Monoclinic Y2SnSiO7 from first principles

This crystal was built from Sc2GeSiO7 (Cm; itself made from In2Si2O7 by substitution) by replacing Sc by Y, then replacing Ge by Sn.

The geometry is from r2SCAN (our DFT code, 500 eV cutoff) under symmetry constraints. Single-point runs followed with the hybrid HSEsol (our DFT code). Values from PBEsol (VASP) and the machine-learned potential MACE-MPA-0 follow a separate relaxation.

Computing times, on virtual CPUs of a shared Intel Xeon (Granite Rapids) server
Method | k-points | One run
r2SCAN (our DFT code) | 5×5×6 | 2.3 min on 1 CPU
r2SCAN (VASP) | 5×5×6 | not given
PBEsol (VASP) | 5×5×6 | not given
r2SCAN+rVV10 (our DFT code) | 5×5×6 | 64 s on 1 CPU
HSEsol (our DFT code) | 3×3×3 | 3.5 min on 1 CPU
MACE-MPA-0 | n/a | under 1 s on 1 CPU
One run is the wall time to compute the 11-atom cell from scratch, at fixed geometry with those k-points, plus any analysis of its bands, orbitals and charges, which differs between methods.

data_Y2SnSiO7
_symmetry_space_group_name_H-M 'Cm'
_symmetry_Int_Tables_number 8
_cell_length_a 6.787
_cell_length_b 9.254
_cell_length_c 5.108
_cell_angle_alpha 90
_cell_angle_beta 100.79
_cell_angle_gamma 90
loop_
_atom_site_label
_atom_site_fract_x
_atom_site_fract_y
_atom_site_fract_z
O1 0.2304 0.1446 0.2289
O2 0.2498 0.319 0.7865
O3 0.0298 0 0.554
O4 0.4221 0 0.6709
O5 0.621 0 0.2179
Si1 0.2263 0 0.4175
Y1 0.4985 0.1982 0.0083
Sn1 0.7435 0 0.5921

Y has 6 O at 2.16 to 2.50 Å; Si has 4 O at 1.62 to 1.67 Å; Sn has 5 O at 1.94 to 2.29 Å.

Property | Method and value
Band gap (eV) | r2SCAN gives 4.42, HSEsol gives 5.44, PBEsol gives 3.70
Formation energy (eV/atom) | r2SCAN gives −3.069, PBEsol gives −2.919, MACE-MPA-0 gives −2.968
Volume per atom (Å³) | r2SCAN gives 14.32, PBEsol gives 14.23, MACE-MPA-0 gives 14.77
Bulk modulus (GPa) | MACE-MPA-0 gives 98
Harmonic-mean electron mass (m_e) | r2SCAN gives 0.520, PBEsol gives 0.510

In r2SCAN the gap is indirect; the valence edge is mainly O p.

At 0 K, MACE-MPA-0 finds no imaginary vibration in a supercell of 22 atoms.